Relaxed structures: Sr4Au6AlGa

In Sr4Au6AlGa, every Au atom was replaced by Cu or Ag. Each began in the structure of Sr4Au6AlGa, and the atoms and the lattice relaxed within its symmetry.

Sr4Cu6AlGa (Fmm2), relaxed in PBEsol:
{"group": "Fmm2", "cell": {"a": 8.53, "b": 8.555, "c": 14.704}, "sites": [["Al", "4a", 0, 0, 0.591], ["Cu", "4a", 0, 0, 0.4225], ["Cu", "4a", 0, 0, 0.9228], ["Cu", "8c", 0, 0.2493, 0.8393], ["Cu", "8c", 0, 0.2497, 0.1734], ["Ga", "4a", 0, 0, 0.0905], ["Sr", "8b", 0.25, 0.25, 0.0004], ["Sr", "8d", 0.2489, 0, 0.2607]]}

Sr4Cu6AlGa (Fmm2), relaxed in HSE06:
{"group": "Fmm2", "cell": {"a": 8.646, "b": 8.92, "c": 14.972}, "sites": [["Al", "4a", 0, 0, 0.592], ["Cu", "4a", 0, 0, 0.424], ["Cu", "4a", 0, 0, 0.924], ["Cu", "8c", 0, 0.2494, 0.839], ["Cu", "8c", 0, 0.2494, 0.6695], ["Ga", "4a", 0, 0, 0.0922], ["Sr", "8b", 0.25, 0.25, 0.0027], ["Sr", "8d", 0.2487, 0, 0.26]]}

Sr4Ag6AlGa (Fmm2), unstable to distortion according to a learned potential, relaxed in PBEsol:
{"group": "Fmm2", "cell": {"a": 7.994, "b": 9.384, "c": 16.165}, "sites": [["Ag", "4a", 0, 0, 0.4304], ["Ag", "4a", 0, 0, 0.9298], ["Ag", "8c", 0, 0.2483, 0.6653], ["Ag", "8c", 0, 0.2499, 0.8372], ["Al", "4a", 0, 0, 0.5927], ["Ga", "4a", 0, 0, 0.0932], ["Sr", "8b", 0.25, 0.25, 0.0018], ["Sr", "8d", 0.2489, 0, 0.2598]]}

Sr4Ag6AlGa (Fmm2), unstable to distortion according to a learned potential, relaxed in HSE06:
{"group": "Fmm2", "cell": {"a": 8.185, "b": 9.602, "c": 16.54}, "sites": [["Ag", "4a", 0, 0, 0.4313], ["Ag", "4a", 0, 0, 0.9306], ["Ag", "8c", 0, 0.2479, 0.6642], ["Ag", "8c", 0, 0.25, 0.8372], ["Al", "4a", 0, 0, 0.5931], ["Ga", "4a", 0, 0, 0.0939], ["Sr", "8b", 0.25, 0.25, 0.0033], ["Sr", "8d", 0.249, 0, 0.2581]]}

Sr4Cu6AlGa (Fmm2), held on the lattice of Sr4Au6AlGa, relaxed in r2SCAN:
{"group": "Fmm2", "cell": {"a": 8.151, "b": 9.25, "c": 16.145}, "sites": [["Al", "4a", 0, 0, 0.5931], ["Cu", "4a", 0, 0, 0.4269], ["Cu", "4a", 0, 0, 0.9247], ["Cu", "8c", 0, 0.2486, 0.6685], ["Cu", "8c", 0, 0.2488, 0.8387], ["Ga", "4a", 0, 0, 0.0931], ["Sr", "8b", 0.25, 0.25, 0.4986], ["Sr", "8d", 0.2486, 0, 0.2625]]}

Sr4Cu6AlGa (Fmm2), held on the lattice of Sr4Au6AlGa, relaxed in PBEsol:
{"group": "Fmm2", "cell": {"a": 7.981, "b": 9.186, "c": 16.036}, "sites": [["Al", "4a", 0, 0, 0.593], ["Cu", "4a", 0, 0, 0.4264], ["Cu", "4a", 0, 0, 0.9247], ["Cu", "8c", 0, 0.249, 0.6696], ["Cu", "8c", 0, 0.2492, 0.8381], ["Ga", "4a", 0, 0, 0.0929], ["Sr", "8b", 0.25, 0.25, 0.4976], ["Sr", "8d", 0.2489, 0, 0.2633]]}

Sr4Cu6AlGa (Fmm2), held on the lattice of Sr4Au6AlGa, relaxed in HSE06:
{"group": "Fmm2", "cell": {"a": 8.158, "b": 9.313, "c": 16.273}, "sites": [["Al", "4a", 0, 0, 0.5934], ["Cu", "4a", 0, 0, 0.4286], ["Cu", "4a", 0, 0, 0.927], ["Cu", "8c", 0, 0.2488, 0.6652], ["Cu", "8c", 0, 0.2494, 0.8394], ["Ga", "4a", 0, 0, 0.0938], ["Sr", "8b", 0.25, 0.25, 0.0001], ["Sr", "8d", 0.2491, 0, 0.2612]]}
